Orthorhombic Al2ZnN from first principles

This crystal was derived from Sc2ZnN (Cmcm) by replacing Sc by In, then replacing In by Al.

How was it computed?
VASP relaxed the cell in r2SCAN, with PBE PAW potentials (N, Al, Zn), a 520 eV cutoff, Gaussian smearing of 0.1 eV. A copy was also relaxed with the machine-learned potential PET-OMat-S.

Computing times, on virtual CPUs of a shared Intel Xeon server
Method | k-points | One run
r2SCAN (VASP) | 11×8×11 | 4.6 min on 4 CPUs
PET-OMat-S | n/a | under 1 s on 1 CPU
One run is the wall time to compute the 8-atom cell from scratch, at fixed geometry with those k-points, plus any analysis of its bands, orbitals and charges, which differs between methods.

The density of states is a broadened average over interpolated bands, and can be 20% or more from the value at the Fermi level itself.

Where are the atoms?
The crystal is orthorhombic (Cmcm). Its primitive cell in extended XYZ format, in Å:
8
Lattice="2.9269 0 0 0 4.2563 0 1.4635 0 7.6306" pbc="T T T"
N 2.927 3.192 4.45
N 1.463 1.064 3.181
Al 1.463 3.192 5.976
Al 2.927 1.064 1.655
Al 1.463 3.192 3.131
Al 2.927 1.064 4.499
Zn 1.463 3.192 0.635
Zn 2.927 1.064 6.995

What does the calculation predict?
Property | r2SCAN | PET-OMat-S
Formation energy (eV/atom) | −0.388 | −0.362
Volume per atom (Å³) | 11.88 | 12.28
Density of states at E_F (states/eV per atom) | 0.19 | n/a

It has no band gap in r2SCAN.

What is known of its stability?
At 0 K, PET-OMat-S finds it unstable, with imaginary vibration at the zone centre (down to 35i cm⁻¹).